Relaxed structures: In2Ga2SbP3

Shear strain was applied to In2Ga2SbP3 between [100] and [010]. The strain is the decrease of the right angle between them, in hundredths of a radian. Indices refer to the conventional cell of the ordered crystal (Cmm2). On the tetragonal axes of the simpler crystal in which Sb and P, and In and Ga, aren't told apart, [010] is of the type <100> and [100] is of the type <100>. Only the atoms relaxed in the strained cells.

In2Ga2SbP3 (Cmm2), relaxed in PBE+D3 (GPAW):
{"group": "Cmm2", "cell": {"a": 8.257, "b": 8.307, "c": 5.898}, "sites": [["Ga", "4e", 0, 0.2617, 0.4893], ["In", "4d", 0.2376, 0.5, 0.0131], ["P", "2b", 0, 0.5, 0.7292], ["P", "4c", 0.25, 0.25, 0.2669], ["Sb", "2a", 0, 0, 0.7321]]}

In2Ga2SbP3 (Cmm2), +1.8% shear strain between [100] and [010], relaxed in PBE (VASP):
{"group": "P2", "cell": {"a": 5.836, "b": 5.948, "c": 5.942, "beta": 90.57}, "sites": [["Ga", "2e", 0.2365, 0.5108, 0.7636], ["In", "2e", 0.2387, 0.9862, 0.239], ["P", "1a", 0, 0.2716, 0], ["P", "1b", 0, 0.7313, 0.5], ["P", "1c", 0.5, 0.7315, 0], ["Sb", "1d", 0.5, 0.2715, 0.5]]}

In2Ga2SbP3 (Cmm2), +1.8% shear strain between [100] and [010], relaxed in PBE+D3 (GPAW):
{"group": "P2", "cell": {"a": 5.803, "b": 5.898, "c": 5.909, "beta": 90.35}, "sites": [["Ga", "2e", 0.2618, 0.5107, 0.7383], ["In", "2e", 0.2625, 0.9869, 0.2622], ["P", "1b", 0, 0.7331, 0.5], ["P", "1c", 0.5, 0.733, 0], ["P", "1d", 0.5, 0.2708, 0.5], ["Sb", "1a", 0, 0.268, 0]]}

In2Ga2SbP3 (Cmm2), +3.6% shear strain between [100] and [010], relaxed in PBE (VASP):
{"group": "P2", "cell": {"a": 5.783, "b": 5.948, "c": 5.995, "beta": 90.57}, "sites": [["Ga", "2e", 0.2634, 0.5108, 0.7365], ["In", "2e", 0.2615, 0.9862, 0.2611], ["P", "1b", 0, 0.7316, 0.5], ["P", "1c", 0.5, 0.7312, 0], ["P", "1d", 0.5, 0.2718, 0.5], ["Sb", "1a", 0, 0.2713, 0]]}

In2Ga2SbP3 (Cmm2), +3.6% shear strain between [100] and [010], relaxed in PBE+D3 (GPAW):
{"group": "P2", "cell": {"a": 5.751, "b": 5.898, "c": 5.962, "beta": 90.35}, "sites": [["Ga", "2e", 0.2618, 0.5107, 0.7382], ["In", "2e", 0.2626, 0.9868, 0.2621], ["P", "1b", 0, 0.7332, 0.5], ["P", "1c", 0.5, 0.7329, 0], ["P", "1d", 0.5, 0.2707, 0.5], ["Sb", "1a", 0, 0.2681, 0]]}

In2Ga2SbP3 (Cmm2), +5.4% shear strain between [100] and [010], relaxed in PBE (VASP):
{"group": "P2", "cell": {"a": 5.73, "b": 5.948, "c": 6.048, "beta": 90.57}, "sites": [["Ga", "2e", 0.2633, 0.5108, 0.7366], ["In", "2e", 0.2617, 0.9863, 0.2612], ["P", "1b", 0, 0.7317, 0.5], ["P", "1c", 0.5, 0.7311, 0], ["P", "1d", 0.5, 0.2719, 0.5], ["Sb", "1a", 0, 0.2711, 0]]}

In2Ga2SbP3 (Cmm2), +5.4% shear strain between [100] and [010], relaxed in PBE+D3 (GPAW):
{"group": "P2", "cell": {"a": 5.698, "b": 5.898, "c": 6.014, "beta": 90.35}, "sites": [["Ga", "2e", 0.2619, 0.5107, 0.7381], ["In", "2e", 0.2627, 0.9868, 0.262], ["P", "1b", 0, 0.7333, 0.5], ["P", "1c", 0.5, 0.7328, 0], ["P", "1d", 0.5, 0.2707, 0.5], ["Sb", "1a", 0, 0.2681, 0]]}

In2Ga2SbP3 (Cmm2), +5.4% shear strain between [100] and [010], relaxed in r2SCAN (GPAW):
{"group": "P2", "cell": {"a": 5.677, "b": 5.883, "c": 5.993, "beta": 90.35}, "sites": [["Ga", "2e", 0.2619, 0.5102, 0.7382], ["In", "2e", 0.2618, 0.9873, 0.2613], ["P", "1b", 0, 0.732, 0.5], ["P", "1c", 0.5, 0.7318, 0], ["P", "1d", 0.5, 0.2715, 0.5], ["Sb", "1a", 0, 0.2696, 0]]}
